Relaxed structures: HfNb2Mo3

In HfNb2Mo3, one Nb atom in 8 was replaced by Sc or Mn. All runs used one cell of 24 atoms, in which the atoms and the lattice relaxed.

HfNb2Mo3 (P4/mmm), relaxed in r2SCAN-L (VASP):
{"group": "P4/mmm", "cell": {"a": 3.245, "c": 9.852}, "sites": [["Hf", "1a", 0, 0, 0], ["Mo", "1d", 0.5, 0.5, 0.5], ["Mo", "2h", 0.5, 0.5, 0.1769], ["Nb", "2g", 0, 0, 0.3351]]}

HfNb2Mo3 (P4/mmm), relaxed in HSE06 (our DFT code):
{"group": "P4/mmm", "cell": {"a": 3.221, "c": 9.819}, "sites": [["Hf", "1a", 0, 0, 0], ["Mo", "1d", 0.5, 0.5, 0.5], ["Mo", "2h", 0.5, 0.5, 0.179], ["Nb", "2g", 0, 0, 0.3353]]}

Sc substituting for Nb in HfNb2Mo3 (P4/mmm), 1 in 8, relaxed in r2SCAN (our DFT code):
{"group": "I4mm", "cell": {"a": 6.487, "c": 19.683}, "sites": [["Hf", "2a", 0, 0, 0.0016], ["Hf", "2a", 0, 0, 0.4981], ["Hf", "4b", 0, 0.5, 0.4998], ["Mo", "8c", 0.2439, 0.2439, 0.5879], ["Mo", "8c", 0.246, 0.246, 0.7509], ["Mo", "8c", 0.2498, 0.2498, 0.9114], ["Nb", "2a", 0, 0, 0.3312], ["Nb", "2a", 0, 0, 0.6671], ["Nb", "2a", 0, 0, 0.8332], ["Nb", "4b", 0, 0.5, 0.1676], ["Nb", "4b", 0, 0.5, 0.3326], ["Sc", "2a", 0, 0, 0.1679]]}

Sc substituting for Nb in HfNb2Mo3 (P4/mmm), 1 in 8, relaxed in PBEsol (our DFT code):
{"group": "I4mm", "cell": {"a": 6.437, "c": 19.472}, "sites": [["Hf", "2a", 0, 0, 0.0014], ["Hf", "2a", 0, 0, 0.4986], ["Hf", "4b", 0, 0.5, 0.4999], ["Mo", "8c", 0.245, 0.245, 0.5874], ["Mo", "8c", 0.2465, 0.2465, 0.7509], ["Mo", "8c", 0.2499, 0.2499, 0.9119], ["Nb", "2a", 0, 0, 0.3315], ["Nb", "2a", 0, 0, 0.6672], ["Nb", "2a", 0, 0, 0.8331], ["Nb", "4b", 0, 0.5, 0.1674], ["Nb", "4b", 0, 0.5, 0.3326], ["Sc", "2a", 0, 0, 0.1678]]}

Sc substituting for Nb in HfNb2Mo3 (P4/mmm), 1 in 8, relaxed in r2SCAN-L (VASP):
{"group": "I4mm", "cell": {"a": 6.506, "c": 19.74}, "sites": [["Hf", "2a", 0, 0, 0.0016], ["Hf", "2a", 0, 0, 0.4983], ["Hf", "4b", 0, 0.5, 0.4997], ["Mo", "8c", 0.2442, 0.2442, 0.5878], ["Mo", "8c", 0.2461, 0.2461, 0.7509], ["Mo", "8c", 0.2499, 0.2499, 0.9115], ["Nb", "2a", 0, 0, 0.3312], ["Nb", "2a", 0, 0, 0.6673], ["Nb", "2a", 0, 0, 0.8332], ["Nb", "4b", 0, 0.5, 0.1676], ["Nb", "4b", 0, 0.5, 0.3326], ["Sc", "2a", 0, 0, 0.1678]]}

Sc substituting for Nb in HfNb2Mo3 (P4/mmm), 1 in 8, relaxed in HSE06 (our DFT code):
{"group": "I4mm", "cell": {"a": 6.461, "c": 19.698}, "sites": [["Hf", "2a", 0, 0, 0.0025], ["Hf", "2a", 0, 0, 0.4965], ["Hf", "4b", 0, 0.5, 0.4994], ["Mo", "8c", 0.2407, 0.2407, 0.5892], ["Mo", "8c", 0.2453, 0.2453, 0.751], ["Mo", "8c", 0.2495, 0.2495, 0.9103], ["Nb", "2a", 0, 0, 0.3305], ["Nb", "2a", 0, 0, 0.6672], ["Nb", "2a", 0, 0, 0.8335], ["Nb", "4b", 0, 0.5, 0.1681], ["Nb", "4b", 0, 0.5, 0.3324], ["Sc", "2a", 0, 0, 0.1683]]}

Mn substituting for Nb in HfNb2Mo3 (P4/mmm), 1 in 8, relaxed in r2SCAN (our DFT code):
{"group": "I4mm", "cell": {"a": 6.433, "c": 19.544}, "sites": [["Hf", "2a", 0, 0, 0.0014], ["Hf", "2a", 0, 0, 0.5003], ["Hf", "4b", 0, 0.5, 0.0002], ["Mn", "2a", 0, 0, 0.1673], ["Mo", "8c", 0.2451, 0.2451, 0.0905], ["Mo", "8c", 0.2462, 0.2462, 0.2484], ["Mo", "8c", 0.2498, 0.2498, 0.9113], ["Nb", "2a", 0, 0, 0.3303], ["Nb", "2a", 0, 0, 0.6675], ["Nb", "2a", 0, 0, 0.8327], ["Nb", "4b", 0, 0.5, 0.1678], ["Nb", "4b", 0, 0.5, 0.332]]}

Mn substituting for Nb in HfNb2Mo3 (P4/mmm), 1 in 8, relaxed in PBEsol (our DFT code):
{"group": "I4mm", "cell": {"a": 6.386, "c": 19.365}, "sites": [["Hf", "2a", 0, 0, 0.0016], ["Hf", "2a", 0, 0, 0.5003], ["Hf", "4b", 0, 0.5, 0.0001], ["Mn", "2a", 0, 0, 0.1676], ["Mo", "8c", 0.2457, 0.2457, 0.0899], ["Mo", "8c", 0.2465, 0.2465, 0.2484], ["Mo", "8c", 0.2498, 0.2498, 0.9117], ["Nb", "2a", 0, 0, 0.3304], ["Nb", "2a", 0, 0, 0.6674], ["Nb", "2a", 0, 0, 0.8325], ["Nb", "4b", 0, 0.5, 0.1677], ["Nb", "4b", 0, 0.5, 0.332]]}

Mn substituting for Nb in HfNb2Mo3 (P4/mmm), 1 in 8, relaxed in r2SCAN-L (VASP):
{"group": "I4mm", "cell": {"a": 6.453, "c": 19.603}, "sites": [["Hf", "2a", 0, 0, 0.0012], ["Hf", "2a", 0, 0, 0.5005], ["Hf", "4b", 0, 0.5, 0.0003], ["Mn", "2a", 0, 0, 0.1674], ["Mo", "8c", 0.2451, 0.2451, 0.0903], ["Mo", "8c", 0.2463, 0.2463, 0.2484], ["Mo", "8c", 0.2499, 0.2499, 0.9114], ["Nb", "2a", 0, 0, 0.3304], ["Nb", "2a", 0, 0, 0.6675], ["Nb", "2a", 0, 0, 0.8324], ["Nb", "4b", 0, 0.5, 0.1678], ["Nb", "4b", 0, 0.5, 0.332]]}

Mn substituting for Nb in HfNb2Mo3 (P4/mmm), 1 in 8, relaxed in HSE06 (our DFT code):
{"group": "I4mm", "cell": {"a": 6.409, "c": 19.523}, "sites": [["Hf", "2a", 0, 0, 0.001], ["Hf", "2a", 0, 0, 0.4995], ["Hf", "4b", 0, 0.5, 0.0002], ["Mn", "2a", 0, 0, 0.1675], ["Mo", "8c", 0.2445, 0.2445, 0.0916], ["Mo", "8c", 0.2458, 0.2458, 0.2482], ["Mo", "8c", 0.2496, 0.2496, 0.9104], ["Nb", "2a", 0, 0, 0.3302], ["Nb", "2a", 0, 0, 0.6676], ["Nb", "2a", 0, 0, 0.8331], ["Nb", "4b", 0, 0.5, 0.1682], ["Nb", "4b", 0, 0.5, 0.3318]]}
